Relaxed structures: LuPo

Films of LuPo with (110) faces were cut to different thicknesses. Each has the bulk's composition, and bare surfaces. The in-plane lattice was held at the bulk's, and all atoms relaxed.

LuPo (Fm-3m), relaxed in r2SCAN:
{"group": "Fm-3m", "cell": {"a": 6.209}, "sites": [["Lu", "4a", 0, 0, 0], ["Po", "4b", 0, 0, 0.5]]}

The (110) surface of LuPo (Fm-3m), 6.5 Å film, relaxed in r2SCAN:
6
Lattice="4.3904 0 0 0 6.209 0 0 0 17.3461" pbc="T T F"
Po 2.195 0 6.372
Lu 2.195 3.104 6.67
Lu 0 0 8.673
Po 0 3.104 8.673
Lu 2.195 3.104 10.676
Po 2.195 0 10.974

The (110) surface of LuPo (Fm-3m), 6.5 Å film, relaxed in PBEsol:
6
Lattice="4.346 0 0 0 6.1461 0 0 0 17.3461" pbc="T T F"
Po 2.173 0 6.387
Lu 2.173 3.073 6.668
Lu 0 0 8.673
Po 0 3.073 8.673
Lu 2.173 3.073 10.678
Po 2.173 0 10.959

The (110) surface of LuPo (Fm-3m), 8.7 Å film, relaxed in r2SCAN:
8
Lattice="4.3904 0 0 0 6.209 0 0 0 19.5191" pbc="T T F"
Po 2.195 0 6.07
Lu 2.195 3.104 6.866
Lu 0 0 8.236
Po 0 3.104 8.964
Po 2.195 0 10.555
Lu 2.195 3.104 11.283
Lu 0 0 12.653
Po 0 3.104 13.449

The (110) surface of LuPo (Fm-3m), 8.7 Å film, relaxed in PBEsol:
8
Lattice="4.346 0 0 0 6.1461 0 0 0 19.5191" pbc="T T F"
Po 2.173 0 6.084
Lu 2.173 3.073 6.926
Lu 0 0 8.252
Po 0 3.073 9.005
Po 2.173 0 10.514
Lu 2.173 3.073 11.267
Lu 0 0 12.593
Po 0 3.073 13.435

The (110) surface of LuPo (Fm-3m), 10.9 Å film, relaxed in r2SCAN:
10
Lattice="4.3904 0 0 0 6.209 0 0 0 21.6921" pbc="T T F"
Po 2.195 0 6.219
Lu 2.195 3.104 6.691
Lu 0 0 8.407
Po 0 3.104 8.722
Po 2.195 0 10.846
Lu 2.195 3.104 10.846
Po 0 3.104 12.97
Lu 0 0 13.286
Lu 2.195 3.104 15.001
Po 2.195 0 15.473

The (110) surface of LuPo (Fm-3m), 10.9 Å film, relaxed in PBEsol:
10
Lattice="4.346 0 0 0 6.1461 0 0 0 21.6921" pbc="T T F"
Po 2.173 0 6.272
Lu 2.173 3.073 6.726
Lu 0 0 8.472
Po 0 3.073 8.745
Po 2.173 0 10.846
Lu 2.173 3.073 10.846
Po 0 3.073 12.947
Lu 0 0 13.221
Lu 2.173 3.073 14.967
Po 2.173 0 15.42

The (110) surface of LuPo (Fm-3m), 13.0 Å film, relaxed in r2SCAN:
12
Lattice="4.3904 0 0 0 6.209 0 0 0 23.8652" pbc="T T F"
Po 2.195 0 6.049
Lu 2.195 3.104 6.779
Lu 0 0 8.186
Po 0 3.104 8.878
Po 2.195 0 10.561
Lu 2.195 3.104 11.067
Lu 0 0 12.798
Po 0 3.104 13.304
Po 2.195 0 14.987
Lu 2.195 3.104 15.679
Lu 0 0 17.086
Po 0 3.104 17.817

The (110) surface of LuPo (Fm-3m), 13.0 Å film, relaxed in PBEsol:
12
Lattice="4.346 0 0 0 6.1461 0 0 0 23.8652" pbc="T T F"
Po 2.173 0 6.072
Lu 2.173 3.073 6.872
Lu 0 0 8.215
Po 0 3.073 8.962
Po 2.173 0 10.51
Lu 2.173 3.073 11.163
Lu 0 0 12.702
Po 0 3.073 13.355
Po 2.173 0 14.903
Lu 2.173 3.073 15.651
Lu 0 0 16.993
Po 0 3.073 17.793
